Relaxed structures from a DFT study of interstitial B in AlP (F-43m)

They can include metastable forms and reference structures, such as a clean host or a free molecule. Learned potentials proposed many of the starting structures, and made any amorphous part.

A periodic cell (Al27BP27, charge +1), relaxed in r2SCAN:
55
Lattice="-8.2175 0 8.2175 0 8.2175 8.2175 -8.2175 8.2175 0" pbc="T T T"
Al -0.058 0.053 0.056
B -2.009 1.621 1.997
Al -8.195 5.46 2.75
Al -5.5 2.801 2.848
P -9.782 9.661 3.989
P -4.128 4.22 4.124
P -6.851 6.906 4.066
Al -8.195 8.268 5.417
Al -5.546 0.014 5.545
Al -8.21 2.785 5.484
Al -2.849 2.804 5.498
Al -10.949 5.443 5.543
Al -5.497 5.571 5.494
P -6.845 4.178 6.843
P -9.597 6.941 6.795
P -4.071 6.906 6.849
P -6.839 9.644 6.832
P -9.598 12.324 6.823
P -12.359 9.619 6.856
Al -5.486 2.787 8.209
Al -13.688 5.492 8.225
Al -2.752 5.462 8.195
Al -8.167 5.618 8.166
Al -10.961 8.271 8.214
Al -5.421 8.271 8.191
Al -8.223 10.985 8.22
Al -10.77 2.749 8.256
P -9.571 4.307 9.569
P -12.332 6.899 9.567
P -6.798 6.945 9.592
P -15.042 9.609 9.551
P -9.588 9.626 9.584
P -6.825 12.322 9.595
P -12.338 12.357 9.588
P -9.591 15.011 9.591
P -3.999 9.647 9.787
Al -8.255 2.758 10.777
Al -5.544 5.449 10.948
Al -13.675 8.272 10.935
Al -10.97 5.582 10.966
Al -8.217 8.271 10.958
Al -10.956 10.989 10.953
Al -11.04 16.107 11.043
P -9.571 6.898 12.327
P -12.323 9.631 12.32
P -15.137 12.301 12.298
P -9.59 12.355 12.335
P -6.859 9.617 12.357
P -12.443 14.968 12.443
Al -8.227 5.496 13.688
Al -10.938 8.27 13.671
Al -13.682 11.011 13.681
P -9.552 9.604 15.034
P -12.296 12.293 15.141
P -15.112 15.067 15.112

A periodic cell (Al64BP64, charge +3), relaxed in r2SCAN:
129
Lattice="-10.9567 0 10.9567 0 10.9567 10.9567 -10.9567 10.9567 0" pbc="T T T"
Al -5.465 2.753 2.726
Al -10.954 8.222 2.736
Al -0.089 2.847 2.827
Al -5.378 8.135 2.83
Al -8.193 10.979 2.933
P -4.087 4.132 4.078
P -6.865 6.871 4.088
P -9.597 9.577 4.139
P -12.302 12.307 4.085
Al -2.705 2.775 5.445
Al -5.442 5.509 5.449
Al -5.46 0.032 5.454
Al -8.188 2.763 5.452
Al -10.944 5.497 5.464
Al -13.683 8.236 5.465
Al -8.204 8.226 5.51
Al -10.947 10.969 5.51
P -6.827 4.159 6.801
P -9.583 6.858 6.845
P -4.087 6.881 6.826
P -12.321 9.597 6.846
P -6.834 9.607 6.845
P -15.016 12.35 6.798
P -9.569 12.342 6.844
P -12.295 15.089 6.826
Al -8.108 0.117 8.139
Al -5.378 2.839 8.118
Al -0.092 8.136 8.114
Al -10.938 2.785 8.176
Al -13.679 5.504 8.202
Al -8.188 5.507 8.196
Al -2.708 5.51 8.181
Al -16.398 8.244 8.179
Al -10.942 8.237 8.214
Al -5.465 8.231 8.205
Al -13.671 10.988 8.199
Al -8.204 10.971 8.218
Al -10.944 13.71 8.205
P -17.699 12.438 9.48
P -9.576 4.132 9.564
P -12.315 6.868 9.576
P -6.834 6.871 9.572
P -15.05 9.605 9.568
P -9.574 9.605 9.574
P -4.106 9.608 9.573
P -12.307 12.345 9.572
P -6.835 12.343 9.573
P -15.018 15.117 9.566
P -9.57 15.072 9.574
P -12.305 17.829 9.605
Al -8.105 2.823 10.842
Al -16.359 11.073 10.846
Al -10.924 5.522 10.933
Al -5.459 5.506 10.927
Al -8.2 8.244 10.938
Al -2.771 8.226 10.943
Al -13.659 8.256 10.936
Al -10.933 10.978 10.939
Al -5.479 10.972 10.943
Al -0.195 10.979 10.933
Al -13.67 13.719 10.927
Al -8.205 13.698 10.944
Al -10.949 16.407 10.944
Al -8.194 18.985 10.934
B -19.577 10.573 11.357
P -17.971 9.742 12.17
P -20.395 12.163 12.178
P -12.303 4.125 12.278
P -15.055 6.878 12.282
P -9.569 6.878 12.307
P -12.302 9.612 12.308
P -6.835 9.605 12.312
P -9.574 12.344 12.313
P -4.105 12.343 12.307
P -15.048 12.354 12.314
P -17.785 15.088 12.314
P -12.321 15.074 12.321
P -6.835 15.072 12.309
P -15.064 17.815 12.321
P -9.597 17.779 12.336
P -12.359 20.534 12.336
Al -13.676 5.501 13.687
Al -8.196 5.521 13.662
Al -10.934 8.245 13.672
Al -5.475 8.237 13.68
Al -13.657 10.985 13.662
Al -8.2 10.978 13.672
Al -2.771 10.97 13.687
Al -16.395 13.741 13.675
Al -10.941 13.704 13.68
Al -8.205 16.407 13.688
Al -13.682 16.453 13.682
P -12.302 6.875 15.04
P -15.053 9.639 15.041
P -9.57 9.612 15.04
P -6.833 12.345 15.046
P -20.498 15.081 15.041
P -12.315 12.345 15.052
P -17.747 12.385 15.085
P -15.046 15.094 15.059
P -9.583 15.074 15.058
P -17.795 17.824 15.053
P -12.315 17.822 15.053
P -15.064 20.553 15.06
Al -10.948 5.501 16.415
Al -13.675 8.227 16.413
Al -8.198 8.256 16.397
Al -10.923 10.985 16.395
Al -13.678 13.717 16.416
Al -16.422 16.46 16.417
Al -16.418 10.973 16.457
Al -19.161 13.715 16.455
P -12.303 9.64 17.79
P -15.051 12.358 17.789
P -9.576 12.355 17.786
P -17.781 15.087 17.788
P -12.321 15.094 17.783
P -20.501 17.834 17.794
P -15.047 17.82 17.784
P -17.787 20.562 17.788
Al -13.718 10.973 19.157
Al -16.429 13.709 19.167
Al -19.163 16.418 19.158
P -12.346 12.385 20.486
P -15.05 15.087 20.518
P -17.75 17.788 20.489
P -20.388 20.698 20.711
Al -13.717 13.715 21.899
Al -16.419 16.417 21.901

A periodic cell (Al64BP64, charge +1), relaxed in r2SCAN:
129
Lattice="-10.9567 0 10.9567 0 10.9567 10.9567 -10.9567 10.9567 0" pbc="T T T"
Al -5.473 5.474 0.005
Al -2.75 5.484 2.743
Al -5.479 8.21 2.741
Al -0.1 2.905 2.903
Al -8.077 10.871 2.879
P -4.111 4.106 4.106
P -6.852 6.847 4.105
P -9.601 9.588 4.106
P -12.329 12.312 4.108
Al -5.476 0.001 5.479
Al -2.749 2.739 5.481
Al -10.951 5.475 5.482
Al -5.482 5.474 5.475
Al -0.016 5.519 5.522
Al -13.687 8.221 5.483
Al -8.215 8.211 5.478
Al -2.749 8.208 5.469
Al -5.435 10.939 5.522
Al -10.948 10.964 5.494
Al -8.203 13.706 5.521
P -6.851 4.106 6.846
P -4.115 6.841 6.841
P -9.588 6.854 6.849
P -6.852 9.585 6.846
P -12.33 15.06 6.847
P -12.319 9.594 6.851
P -15.062 12.324 6.851
P -9.583 12.329 6.857
Al -5.476 2.739 8.208
Al -13.686 5.478 8.226
Al -8.214 5.484 8.207
Al -2.749 5.465 8.208
Al -16.43 8.22 8.225
Al -10.952 8.223 8.223
Al -5.487 8.208 8.208
Al -0.02 8.175 8.179
Al -2.762 10.938 8.193
Al -13.69 10.958 8.223
Al -8.212 10.955 8.224
Al -10.958 13.698 8.223
Al -5.469 13.698 8.236
Al -8.211 16.436 8.233
P -9.597 4.116 9.585
P -6.85 6.848 9.584
P -12.319 6.853 9.593
P -15.063 9.594 9.594
P -9.583 9.59 9.591
P -4.12 9.576 9.576
P -17.806 12.312 9.585
P -12.324 12.327 9.59
P -6.845 12.326 9.589
P -15.067 15.06 9.584
P -9.585 15.064 9.588
P -12.337 17.787 9.576
Al -0.191 10.717 10.762
Al -8.056 2.902 10.86
Al -5.433 5.52 10.941
Al -2.775 8.177 10.937
Al -10.948 5.497 10.965
Al -13.691 8.223 10.96
Al -8.211 8.222 10.957
Al -5.481 10.948 10.951
Al -16.419 10.964 10.964
Al -10.953 10.958 10.96
Al -13.69 13.698 10.956
Al -8.216 13.693 10.959
Al -2.743 13.675 10.96
Al -10.961 16.427 10.951
Al -8.231 19.156 10.954
B -20.912 11.869 11.949
P -12.329 4.116 12.315
P -15.064 6.854 12.326
P -9.582 6.857 12.331
P -17.808 9.588 12.311
P -12.323 9.59 12.33
P -6.845 9.588 12.328
P -15.057 12.329 12.331
P -9.585 12.327 12.329
P -4.116 12.322 12.323
P -17.721 15.144 12.345
P -12.324 15.064 12.328
P -6.846 15.064 12.326
P -15.06 17.807 12.344
P -9.589 17.793 12.323
P -12.396 20.469 12.331
P -19.961 12.945 12.913
Al -8.203 5.519 13.71
Al -10.957 8.222 13.701
Al -5.471 8.231 13.702
Al -13.69 10.955 13.701
Al -8.216 10.956 13.697
Al -2.751 10.952 13.678
Al -16.392 13.707 13.711
Al -10.954 13.694 13.697
Al -5.482 13.693 13.695
Al -13.679 16.436 13.702
Al -8.217 16.427 13.695
Al -10.957 19.157 13.681
P -12.33 6.848 15.063
P -15.067 9.584 15.061
P -9.585 9.587 15.067
P -17.73 12.34 15.14
P -12.324 12.326 15.068
P -6.846 12.325 15.066
P -20.525 15.145 15.148
P -15.044 15.078 15.083
P -9.586 15.065 15.067
P -17.787 17.821 15.082
P -12.314 17.809 15.073
P -15.054 20.553 15.073
Al -8.21 8.231 16.441
Al -10.961 10.949 16.431
Al -13.677 13.699 16.443
Al -8.217 13.693 16.43
Al -16.422 16.443 16.448
P -12.336 9.576 17.791
P -15.055 12.341 17.814
P -9.588 12.322 17.796
P -17.787 15.077 17.825
P -12.311 15.066 17.819
P -20.526 17.805 17.807
P -15.052 17.812 17.816
P -17.796 20.553 17.814
Al -8.234 10.951 19.161
Al -10.951 13.675 19.169
P -12.369 12.319 20.499
P -20.539 20.466 20.47
P -15.05 15.066 20.558
P -17.795 17.808 20.555

A periodic cell (Al64BP64, charge -1, atomic moments summing to 0.8 μB), relaxed in r2SCAN:
129
Lattice="-10.9567 0 10.9567 0 10.9567 10.9567 -10.9567 10.9567 0" pbc="T T T"
Al -8.222 8.228 0.004
Al -10.943 10.982 0.098
Al -5.47 2.742 2.742
Al -8.219 5.479 2.738
Al -8.32 10.983 2.724
Al -13.704 10.945 2.762
Al -11.019 13.594 2.802
P -4.104 4.127 4.101
P -6.847 6.853 4.101
P -9.61 9.563 4.13
P -12.404 12.305 4.186
Al -8.207 2.742 5.483
Al -2.748 2.755 5.487
Al -5.471 5.501 5.461
Al -8.219 8.22 5.469
Al -10.979 10.945 5.485
P -6.832 4.135 6.826
P -9.591 6.862 6.831
P -4.101 6.868 6.839
P -6.848 9.6 6.834
P -15.027 12.309 6.809
P -9.594 12.326 6.84
P -12.319 15.083 6.843
P -12.336 9.568 6.864
Al -5.373 2.776 8.113
Al -10.939 2.731 8.23
Al -8.203 5.523 8.18
Al -2.722 5.501 8.209
Al -10.96 8.206 8.225
Al -5.467 8.243 8.205
Al -13.7 10.946 8.227
Al -8.22 10.963 8.208
Al -10.959 13.698 8.208
Al -19.175 10.966 8.261
P -17.637 12.365 9.421
P -9.582 4.181 9.536
P -12.325 6.833 9.595
P -6.834 6.872 9.573
P -15.077 9.585 9.599
P -9.587 9.591 9.581
P -4.096 9.599 9.586
P -12.326 12.329 9.583
P -6.846 12.325 9.585
P -15.043 15.092 9.57
P -9.588 15.064 9.584
P -12.32 17.809 9.586
Al -7.946 2.964 10.684
Al -5.441 5.522 10.942
Al -13.7 13.699 10.946
Al -13.675 2.739 10.97
Al -10.951 5.476 10.979
Al -13.697 8.213 10.951
Al -8.211 8.228 10.95
Al -16.474 10.965 10.957
Al -10.957 10.958 10.953
Al -5.469 10.962 10.958
Al -8.215 13.697 10.954
Al -10.956 16.436 10.958
Al -13.686 19.178 10.959
P -19.715 11.967 11.486
P -12.304 4.093 12.344
P -15.05 6.832 12.32
P -9.582 6.865 12.322
P -12.329 9.593 12.322
P -6.842 9.591 12.326
P -15.074 12.33 12.311
P -9.586 12.327 12.324
P -4.102 12.326 12.334
P -17.755 15.136 12.32
P -12.328 15.061 12.324
P -6.846 15.064 12.327
P -15.048 17.819 12.329
P -9.592 17.801 12.33
P -12.347 20.522 12.349
P -17.804 9.566 12.361
B -20.989 12.105 12.778
Al -13.672 5.473 13.683
Al -8.238 5.475 13.691
Al -16.424 8.199 13.678
Al -10.955 8.228 13.695
Al -13.703 10.965 13.688
Al -8.214 10.958 13.697
Al -16.448 13.688 13.678
Al -10.957 13.694 13.697
Al -13.701 16.424 13.699
Al -16.442 19.162 13.699
Al -10.969 19.16 13.709
P -17.836 12.329 15.031
P -20.562 15.05 15.042
P -12.323 6.861 15.061
P -15.067 9.592 15.053
P -9.582 9.593 15.069
P -12.326 12.326 15.066
P -6.844 12.328 15.066
P -15.075 15.054 15.062
P -9.585 15.061 15.067
P -17.813 17.791 15.064
P -12.338 17.786 15.077
P -15.083 20.524 15.075
Al -10.945 5.473 16.411
Al -13.689 8.238 16.428
Al -16.448 10.97 16.405
Al -10.948 10.964 16.443
Al -19.187 13.697 16.413
Al -13.698 13.694 16.438
Al -16.441 16.423 16.437
Al -10.959 16.424 16.44
Al -19.169 19.17 16.437
Al -13.705 19.16 16.444
Al -16.445 21.902 16.44
P -12.315 9.592 17.806
P -15.063 12.316 17.802
P -9.572 12.329 17.814
P -17.811 15.052 17.802
P -12.324 15.055 17.814
P -20.539 17.788 17.788
P -15.074 17.791 17.812
P -17.818 20.543 17.818
Al -13.668 10.969 19.187
Al -16.43 13.691 19.169
Al -19.169 16.432 19.172
Al -13.698 16.423 19.18
Al -21.898 19.153 19.162
Al -16.44 19.171 19.179
P -17.809 17.803 20.548
P -20.581 20.52 20.542
P -12.294 12.329 20.574
P -15.063 15.052 20.55
Al -16.433 16.432 21.909

A periodic cell (Al64BP64, atomic moments summing to 0.4 μB), relaxed in r2SCAN:
129
Lattice="-10.9567 0 10.9567 0 10.9567 10.9567 -10.9567 10.9567 0" pbc="T T T"
B -2.09 1.543 2.072
Al -8.199 5.454 2.746
Al -5.505 2.765 2.811
P -12.484 12.356 4.045
P -4.11 4.16 4.107
P -6.857 6.862 4.107
P -9.595 9.575 4.069
Al -10.984 10.942 5.396
Al -8.228 2.738 5.505
Al -2.811 2.768 5.502
Al -10.954 5.458 5.497
Al -5.487 5.507 5.486
Al -8.222 8.231 5.475
P -6.849 4.124 6.848
P -9.587 6.861 6.839
P -12.342 9.609 6.806
P -6.849 9.597 6.847
P -9.616 12.312 6.798
P -12.331 15.049 6.832
P -4.108 6.861 6.855
P -15.096 12.325 6.862
Al -10.949 2.741 8.232
Al -5.505 2.738 8.227
Al -8.214 5.495 8.213
Al -2.746 5.455 8.198
Al -5.476 8.23 8.22
Al -10.951 8.259 8.181
Al -13.704 10.957 8.212
Al -8.212 10.972 8.21
Al -10.963 13.674 8.197
Al -8.211 16.409 8.212
Al -10.948 19.154 8.214
Al -13.697 5.433 8.267
P -12.33 6.908 9.534
P -9.584 4.14 9.584
P -6.84 6.861 9.586
P -15.076 9.59 9.576
P -9.577 9.605 9.576
P -4.07 9.574 9.593
P -17.825 12.323 9.588
P -12.33 12.321 9.581
P -6.8 12.31 9.615
P -9.576 15.023 9.576
P -15.074 15.058 9.583
P -12.311 17.749 9.559
Al -8.233 2.741 10.949
Al -10.893 5.627 10.894
Al -13.696 8.232 10.949
Al -10.947 16.39 10.946
Al -13.698 19.077 10.921
Al -8.214 19.154 10.948
Al -16.399 5.445 10.953
Al -5.497 5.458 10.953
Al -8.182 8.258 10.951
Al -5.399 10.939 10.982
Al -16.446 10.956 10.951
Al -10.953 10.958 10.952
Al -13.705 13.684 10.952
Al -8.198 13.674 10.962
Al -10.997 21.906 10.994
Al -13.469 2.712 11.138
P -12.275 4.38 12.281
P -15.087 6.882 12.316
P -9.534 6.91 12.329
P -17.821 9.59 12.317
P -12.323 9.595 12.323
P -6.808 9.608 12.34
P -20.552 12.32 12.302
P -15.072 12.319 12.324
P -9.581 12.32 12.329
P -12.327 15.043 12.326
P -6.833 15.048 12.331
P -17.821 15.055 12.325
P -9.559 17.749 12.31
P -15.078 17.767 12.329
P -12.289 20.371 12.288
P -4.056 12.345 12.485
Al -11.133 2.716 13.477
Al -8.264 5.437 13.698
Al -13.702 5.566 13.702
Al -16.448 8.237 13.693
Al -10.949 8.232 13.697
Al -19.182 10.972 13.676
Al -13.697 10.956 13.696
Al -8.213 10.957 13.704
Al -16.448 13.685 13.691
Al -10.953 13.683 13.704
Al -13.701 16.401 13.701
Al -16.476 19.106 13.696
Al -10.922 19.078 13.697
Al -13.703 21.552 13.701
P -20.627 14.995 14.994
P -12.317 6.881 15.087
P -15.07 9.596 15.069
P -9.577 9.589 15.076
P -17.817 12.322 15.063
P -12.324 12.319 15.072
P -6.864 12.324 15.097
P -15.071 15.041 15.071
P -9.584 15.058 15.073
P -17.837 17.753 15.074
P -12.329 17.767 15.077
P -15.134 20.445 15.135
Al -10.952 5.447 16.4
Al -13.693 8.236 16.448
Al -16.437 10.968 16.436
Al -10.951 10.956 16.446
Al -19.21 13.705 16.397
Al -13.691 13.684 16.447
Al -16.446 16.401 16.448
Al -19.185 19.147 16.441
Al -13.697 19.105 16.477
Al -16.469 21.907 16.469
P -12.318 9.59 17.82
P -15.064 12.322 17.816
P -9.588 12.322 17.825
P -17.808 15.024 17.811
P -12.325 15.054 17.82
P -20.551 17.769 17.799
P -15.073 17.751 17.84
P -17.821 20.516 17.821
Al -13.677 10.97 19.18
Al -16.395 13.704 19.213
Al -16.441 19.147 19.185
Al -19.193 21.888 19.193
P -12.303 12.319 20.548
P -14.991 14.989 20.634
P -17.798 17.768 20.552
P -20.563 20.525 20.563

A periodic cell (Al64BP64, charge +2, atomic moments summing to 0.4 μB), relaxed in r2SCAN:
129
Lattice="-10.9567 0 10.9567 0 10.9567 10.9567 -10.9567 10.9567 0" pbc="T T T"
Al -2.758 2.758 0.02
Al -0.063 0.064 0.062
Al -8.3 8.301 0.054
Al -5.483 2.748 2.747
Al -8.221 5.496 2.748
Al -2.749 5.482 2.747
Al -10.969 8.236 2.749
Al -5.494 8.224 2.749
Al -8.236 10.969 2.749
Al -2.758 0.019 2.757
Al -0.021 2.758 2.757
P -4.116 4.117 4.114
P -6.854 6.857 4.116
P -9.597 9.598 4.114
P -12.339 12.34 4.124
Al -2.748 2.749 5.481
Al -8.22 2.752 5.49
Al -10.947 5.479 5.478
Al -5.485 5.487 5.483
Al -13.66 8.212 5.469
Al -8.227 8.227 5.483
Al -2.751 8.224 5.491
Al -5.481 10.95 5.478
Al -10.963 10.962 5.481
Al -8.214 13.662 5.471
P -9.588 6.851 6.848
P -6.851 9.59 6.849
P -9.59 12.326 6.85
P -6.854 4.121 6.851
P -4.119 6.858 6.851
P -12.326 9.59 6.85
P -15.089 12.309 6.86
P -12.307 15.092 6.86
Al -10.968 2.751 8.233
Al -5.492 2.752 8.218
Al -13.661 5.471 8.212
Al -8.226 5.484 8.224
Al -2.75 5.496 8.218
Al -16.273 8.206 8.204
Al -10.952 8.218 8.216
Al -5.484 8.227 8.225
Al -13.683 10.96 8.216
Al -8.218 10.953 8.216
Al -2.751 10.969 8.234
Al -10.961 13.682 8.216
Al -5.472 13.662 8.213
Al -8.21 16.271 8.209
Al -8.296 0.061 8.294
Al -0.057 8.3 8.296
P -9.597 4.117 9.595
P -12.325 6.853 9.587
P -6.851 6.852 9.585
P -15.056 9.614 9.613
P -9.586 9.587 9.584
P -4.116 9.598 9.595
P -17.81 12.345 9.599
P -12.33 12.331 9.59
P -6.851 12.326 9.588
P -15.063 15.067 9.577
P -9.615 15.053 9.613
P -12.342 17.814 9.598
Al -5.479 5.48 10.944
Al -8.218 8.218 10.95
Al -10.952 10.955 10.949
Al -8.235 2.751 10.967
Al -10.963 5.482 10.961
Al -13.68 8.219 10.958
Al -2.75 8.235 10.967
Al -16.452 10.976 10.974
Al -5.483 10.962 10.962
Al -13.7 13.703 10.956
Al -8.217 13.682 10.959
Al -10.975 16.453 10.973
P -12.339 4.127 12.338
P -15.088 6.867 12.306
P -9.59 6.853 12.323
P -17.812 9.604 12.34
P -12.329 9.598 12.326
P -6.852 9.59 12.324
P -15.066 12.333 12.327
P -9.594 12.331 12.327
P -4.126 12.34 12.338
P -17.797 15.061 12.314
P -12.33 15.068 12.327
P -6.862 15.092 12.305
P -15.06 17.797 12.314
P -9.601 17.814 12.339
P -20.559 12.359 12.355
P -12.357 20.562 12.354
Al -8.213 5.471 13.658
Al -10.96 8.22 13.678
Al -5.471 8.212 13.658
Al -13.701 10.962 13.699
Al -8.219 10.96 13.68
Al -16.435 13.698 13.696
Al -10.959 13.703 13.698
Al -13.698 16.435 13.696
P -17.779 17.78 15.024
P -12.308 6.867 15.085
P -15.065 9.585 15.062
P -9.615 9.614 15.055
P -17.799 12.32 15.059
P -12.33 12.333 15.063
P -6.863 12.308 15.086
P -20.512 15.072 15.067
P -15.068 15.069 15.065
P -9.58 15.067 15.061
P -12.317 17.798 15.057
P -15.07 20.512 15.067
Al -8.205 8.206 16.271
Al -10.947 5.443 16.392
Al -13.699 13.699 16.433
Al -16.433 16.431 16.431
Al -16.397 21.902 16.394
Al -10.976 10.977 16.45
P -12.342 9.604 17.809
P -15.061 12.32 17.796
P -9.601 12.344 17.807
P -17.782 15.029 17.78
P -12.317 15.061 17.795
P -15.026 17.78 17.778
P -20.413 17.942 17.949
P -17.937 20.425 17.937
B -18.601 18.62 18.594
P -17.952 17.945 20.409
P -15.069 15.071 20.511
P -12.357 12.359 20.557
P -20.615 20.62 20.611
Al -16.394 16.399 21.903

A periodic cell (Al27BP27, charge +3), relaxed in r2SCAN:
55
Lattice="-8.2175 0 8.2175 0 8.2175 8.2175 -8.2175 8.2175 0" pbc="T T T"
Al -5.41 5.43 0.034
Al -2.777 2.774 0.104
B -0.271 0.426 0.443
Al -0.049 2.708 2.707
Al -5.505 8.186 2.737
Al -2.779 0.116 2.793
Al -5.493 2.78 2.797
Al -8.137 5.524 2.783
Al -2.759 5.496 2.789
P -4.122 4.154 4.149
P -6.85 6.913 4.167
P -9.588 9.64 4.163
Al -13.635 8.23 5.444
Al -8.141 2.754 5.532
Al -2.762 2.808 5.512
Al -10.904 5.494 5.493
Al -5.504 5.493 5.494
Al -2.814 8.219 5.477
Al -8.232 8.258 5.534
Al -5.423 10.923 5.505
P -6.856 4.162 6.897
P -9.587 6.88 6.875
P -4.152 6.904 6.875
P -12.311 9.605 6.871
P -6.856 9.644 6.866
P -9.502 12.471 6.856
Al -0.798 6.965 7.022
Al -5.509 2.738 8.177
Al -8.233 5.526 8.249
Al -2.829 5.508 8.218
Al -10.939 8.242 8.241
Al -5.536 8.273 8.27
Al -8.18 11 8.277
P -15.196 9.482 9.473
P -9.418 15.321 9.52
P -9.588 4.149 9.622
P -12.312 6.873 9.602
P -6.854 6.865 9.626
P -9.557 9.604 9.602
P -4.151 9.625 9.624
P -12.29 12.311 9.585
P -6.824 12.371 9.623
Al -5.42 5.509 10.917
Al -8.185 8.257 10.994
Al -10.883 10.979 10.966
P -14.917 12.163 12.158
P -12.294 9.602 12.296
P -9.54 12.343 12.348
P -12.263 15.058 12.307
P -9.511 6.835 12.44
P -6.83 9.601 12.371
Al -16.205 13.489 13.476
P -14.957 14.894 14.917
P -12.264 12.304 15.05
P -9.416 9.48 15.31

A periodic cell (Al64BP64, charge +1), relaxed in r2SCAN:
129
Lattice="-10.9567 0 10.9567 0 10.9567 10.9567 -10.9567 10.9567 0" pbc="T T T"
Al -2.742 2.741 0.005
Al -10.954 10.955 0.006
Al -5.475 2.741 2.738
Al -8.175 5.52 2.723
Al -2.746 5.469 2.734
Al -10.953 8.222 2.739
Al -5.519 8.175 2.719
Al -8.222 10.948 2.734
Al -13.695 10.958 2.742
Al -10.957 13.693 2.741
P -4.109 4.106 4.11
P -6.846 6.848 4.126
P -9.587 9.587 4.111
P -12.326 12.326 4.111
Al -8.177 2.75 5.493
Al -10.944 5.519 5.493
Al -5.464 5.478 5.485
Al -13.698 8.222 5.484
Al -8.213 8.23 5.485
Al -2.744 8.198 5.465
Al -16.431 10.955 5.483
Al -10.957 10.955 5.48
Al -5.493 10.95 5.461
Al -13.695 13.693 5.479
Al -8.224 13.692 5.478
Al -10.959 16.427 5.478
P -9.587 12.324 6.849
P -12.328 15.064 6.849
P -6.828 4.12 6.867
P -4.099 6.85 6.857
P -9.572 6.864 6.865
P -12.326 9.587 6.851
P -6.84 9.595 6.856
P -15.065 12.325 6.85
Al -8.207 5.485 8.23
Al -10.952 8.23 8.225
Al -5.472 8.219 8.223
Al -13.702 10.948 8.215
Al -8.218 10.957 8.219
Al -2.733 10.964 8.234
Al -16.417 13.697 8.227
Al -10.958 13.692 8.213
Al -5.489 13.696 8.22
Al -13.692 16.429 8.222
Al -8.223 16.431 8.213
Al -10.956 19.169 8.216
Al -10.943 2.75 8.26
Al -13.714 5.519 8.261
Al -19.134 10.941 8.26
P -9.57 4.119 9.608
P -12.311 6.848 9.591
P -6.837 6.853 9.6
P -15.078 9.576 9.575
P -9.581 9.595 9.598
P -4.104 9.593 9.589
P -17.796 12.339 9.598
P -12.33 12.322 9.579
P -6.846 12.324 9.59
P -15.051 15.064 9.604
P -9.592 15.062 9.584
P -12.329 17.811 9.586
Al -13.717 8.176 10.919
Al -16.458 10.938 10.935
Al -10.975 10.951 10.944
Al -8.216 13.697 10.946
Al -10.954 16.442 10.944
Al -5.49 16.422 10.947
Al -8.229 19.166 10.946
Al -10.952 5.478 10.973
Al -8.214 8.219 10.965
Al -5.474 10.957 10.962
Al -19.166 13.698 10.976
Al -13.692 13.673 10.954
Al -16.427 16.433 10.967
Al -13.693 19.179 10.962
P -12.327 4.106 12.328
P -15.078 6.83 12.315
P -9.58 6.85 12.338
P -12.323 9.509 12.254
P -17.818 9.576 12.315
P -6.848 9.594 12.333
P -20.543 12.325 12.328
P -15.105 12.315 12.288
P -9.589 12.312 12.322
P -4.108 12.328 12.329
P -17.789 15.064 12.343
P -12.338 15.075 12.323
P -6.851 15.061 12.323
P -15.061 17.809 12.333
P -9.591 17.806 12.322
P -12.325 20.547 12.329
Al -13.886 10.71 13.511
Al -10.791 13.865 13.594
Al -10.972 8.199 13.693
Al -5.475 8.223 13.7
Al -8.203 10.964 13.704
Al -16.438 13.673 13.701
Al -19.171 16.43 13.701
Al -13.688 16.454 13.705
B -12.693 11.854 14.708
P -9.593 9.588 15.05
P -12.331 6.835 15.063
P -15.142 9.506 15.071
P -17.814 12.321 15.063
P -6.842 12.33 15.07
P -20.544 15.064 15.066
P -15.07 15.074 15.056
P -9.504 15.146 15.085
P -17.806 17.811 15.065
P -12.322 17.813 15.071
P -15.064 20.547 15.069
P -11.742 12.954 15.647
Al -16.448 16.442 16.439
Al -19.176 19.168 16.437
Al -10.825 10.875 16.568
Al -13.797 13.861 16.599
P -12.344 9.588 17.8
P -15.07 12.312 17.803
P -17.809 15.062 17.801
P -20.549 17.804 17.8
P -15.07 17.806 17.802
P -17.809 20.543 17.8
P -9.517 12.34 17.876
P -12.309 15.145 17.888
Al -16.447 19.166 19.164
P -15.071 15.061 20.542
P -17.813 17.799 20.536
P -20.55 20.543 20.541
P -12.324 12.33 20.552

A periodic cell (Al27BP27, charge +1), relaxed in r2SCAN:
55
Lattice="-8.2175 0 8.2175 0 8.2175 8.2175 -8.2175 8.2175 0" pbc="T T T"
Al -0.039 0.044 0.041
Al -5.536 5.526 0.026
Al -5.475 2.747 2.747
Al -8.187 5.478 2.737
Al -2.745 5.484 2.749
Al -5.482 8.183 2.737
P -4.105 4.113 4.109
P -6.848 6.848 4.118
P -9.577 9.595 4.114
Al -10.836 5.452 5.439
Al -5.512 0.02 5.517
Al -8.183 2.729 5.476
Al -2.742 2.747 5.477
Al -5.475 5.473 5.479
Al -0.02 5.523 5.541
Al -8.224 8.201 5.484
Al -2.73 8.181 5.485
Al -5.481 10.774 5.489
P -6.846 4.113 6.849
P -12.317 9.585 6.839
P -9.586 12.323 6.845
P -4.115 6.849 6.852
P -9.601 6.865 6.871
P -6.898 9.563 6.9
Al -5.474 2.73 8.187
Al -8.207 5.485 8.21
Al -2.731 5.479 8.19
Al -5.482 8.199 8.228
Al -10.96 8.249 8.251
Al -8.26 10.958 8.264
P -12.31 12.315 9.518
P -9.581 4.128 9.585
P -12.325 6.843 9.584
P -6.87 6.863 9.607
P -15.042 9.601 9.6
P -9.646 9.64 9.646
P -4.114 9.592 9.58
P -6.841 12.324 9.589
P -9.591 15.051 9.596
Al -5.434 5.452 10.835
Al -16.401 10.954 10.947
Al -10.941 16.416 10.945
Al -8.25 8.251 10.962
Al -11.071 11.06 11.074
P -9.577 6.841 12.328
P -12.326 9.515 12.331
P -6.836 9.583 12.32
P -9.519 12.317 12.316
P -12.397 14.994 12.403
P -14.946 12.414 12.465
B -12.863 12.825 12.859
P -12.461 12.421 14.949
P -9.599 9.604 15.044
P -15.109 15.124 15.113
Al -10.945 10.954 16.408
